Relaxed structures: HfTiC2

Films of HfTiC2 with (10-10) faces were cut to different thicknesses. Each has the bulk's composition, and bare surfaces. Indices refer to the conventional cell of the ordered crystal (R-3m). On the cubic axes of the simpler crystal in which Ti and Hf aren't told apart, (10-10) is of the type {211}. The in-plane lattice was held at the bulk's, and all atoms relaxed.

The (10-10) surface of HfTiC2 (R-3m), 3.6 Å film, relaxed in PBEsol (VASP):
16
Lattice="3.1585 0 0 0 15.394 0 0 0 15.7354" pbc="T T F"
Hf 1.579 12.264 6.701
C 0 5.8 6.825
Ti 1.579 4.476 6.871
C 0 13.731 6.87
C 1.579 9.989 7.048
C 1.579 2.282 7.177
Hf 1.579 7.748 7.174
Ti 1.579 0.116 7.419
Ti 0 10.147 8.317
Hf 0 2.514 8.561
C 0 7.98 8.558
C 0 0.274 8.687
C 1.579 4.463 8.911
Ti 0 5.787 8.865
C 1.579 11.926 8.865
Hf 0 13.393 9.034

The (10-10) surface of HfTiC2 (R-3m), 4.6 Å film, relaxed in PBEsol (VASP):
20
Lattice="3.1585 0 0 0 15.394 0 0 0 16.6471" pbc="T T F"
C 1.579 1.04 6.525
Ti 1.579 5.415 6.462
C 1.579 10.589 6.617
Hf 1.579 12.713 6.931
Hf 0 2.373 7.033
C 0 6.497 7.181
C 0 13.971 7.593
C 1.579 3.885 7.768
Ti 0 10.318 7.823
Ti 1.579 0 8.324
Hf 1.579 7.697 8.324
Ti 0 5.076 8.824
C 1.579 11.509 8.879
C 0 1.423 9.054
C 0 8.897 9.466
Hf 0 13.021 9.614
Hf 1.579 2.681 9.716
C 1.579 4.805 10.03
C 1.579 14.354 10.123
Ti 1.579 9.979 10.186

The (10-10) surface of HfTiC2 (R-3m), 5.5 Å film, relaxed in PBEsol (VASP):
24
Lattice="3.1585 0 0 0 15.394 0 0 0 17.5589" pbc="T T F"
C 1.579 9.52 6.632
Ti 1.579 5.073 6.659
C 1.579 1.121 6.788
Hf 1.579 12.87 6.865
C 0 6.213 7.136
Hf 0 2.399 7.379
Ti 0 10.328 7.504
C 0 14.014 7.645
Hf 1.579 7.763 7.937
C 1.579 3.87 8.258
Ti 1.579 0.015 8.41
C 1.579 11.593 8.548
C 0 8.932 9.011
Ti 0 5.117 9.149
C 0 1.261 9.301
Hf 0 12.763 9.621
C 1.579 6.511 9.914
Ti 1.579 10.197 10.055
Hf 1.579 2.733 10.18
C 1.579 14.312 10.423
Hf 0 7.655 10.694
C 0 4.01 10.771
Ti 0 0.059 10.9
C 0 11.005 10.927
